Crystal record: MgMoPt6 (P4/mmm)

The starting structure is a calculated one from the Open Quantum Materials Database.

Method
The geometry is from r2SCAN (our DFT code, 500 eV cutoff) under symmetry constraints. Values from PBEsol (our DFT code) follow a separate relaxation.

Computing times, on virtual CPUs of a shared AMD EPYC server
Method | k-points | One run
r2SCAN (our DFT code) | 10×10×5 | 66 s on 1 CPU
PBEsol (our DFT code) | 10×10×5 | 41 s on 1 CPU
TPSS (VASP) | 10×10×5 | not given
HSE06 (our DFT code) | 8×8×4 | 57 s on 6 CPUs
HSE12 (our DFT code) | 8×8×4 | 64 s on 6 CPUs
PBEsol+DMFT (w2dynamics) | 10×10×6 | not given
One run is the wall time to compute the 8-atom cell from scratch, at fixed geometry with those k-points, plus any analysis of its bands, orbitals and charges, which differs between methods. DMFT's k-points and times are for primitive cells, which can have fewer atoms, and one run covers its bands and all the iterations of its loop.

The resistivity is only the part that phonons cause in a perfect, ordered crystal, by the Boltzmann equation with harmonic phonons and no thermal expansion. In tests, half of 74 compounds measured 1.1 to 2 times r2SCAN's value, or 1.2 to 2.1 times PBEsol's, in part from their defects. A quarter measured more, carbides often several times as much, and a few about a third less than was computed. Spin-orbit coupling is left out, and can matter with Pt: in tests with Ta, W, Re, Ir and Pt, leaving it out put the resistivity 4 to 36% low. The mean over directions is the inverse of the mean conductivity, and is near a polycrystal's value.

Properties
Property | Method and value
Formation energy (eV/atom) | r2SCAN gives −0.477, PBEsol gives −0.461
Volume per atom (Å³) | r2SCAN gives 15.21, PBEsol gives 14.99
Resistivity from phonons at 300 K (mean over directions), in μΩ cm | r2SCAN gives 30.4, PBEsol gives 26.4
Bulk modulus (GPa) | PBEsol gives 247

It has no band gap in r2SCAN, and the states at the Fermi level are mainly Pt d and Mo d. It has none in HSE06 or HSE12 either. Dynamical mean-field theory (PBEsol+DMFT in w2dynamics; U = 3.2 eV and J = 0.53 eV on Mo d) describes the paramagnet at 600 K. Such results depend on U and J. The paramagnet is a Fermi liquid. It has a mass enhancement of 1.1 and no large unscreened d moment.

Stability
At 0 K, r2SCAN finds no imaginary vibration in a supercell of 144 atoms.

Structure
{"space_group": "P4/mmm (No. 123)", "abc_angstrom": [3.933, 3.933, 7.866], "angles": [90, 90, 90], "sites": [["Mg", "1a", 0, 0, 0], ["Mo", "1b", 0, 0, 0.5], ["Pt", "1c", 0.5, 0.5, 0], ["Pt", "1d", 0.5, 0.5, 0.5], ["Pt", "4i", 0, 0.5, 0.2567]]}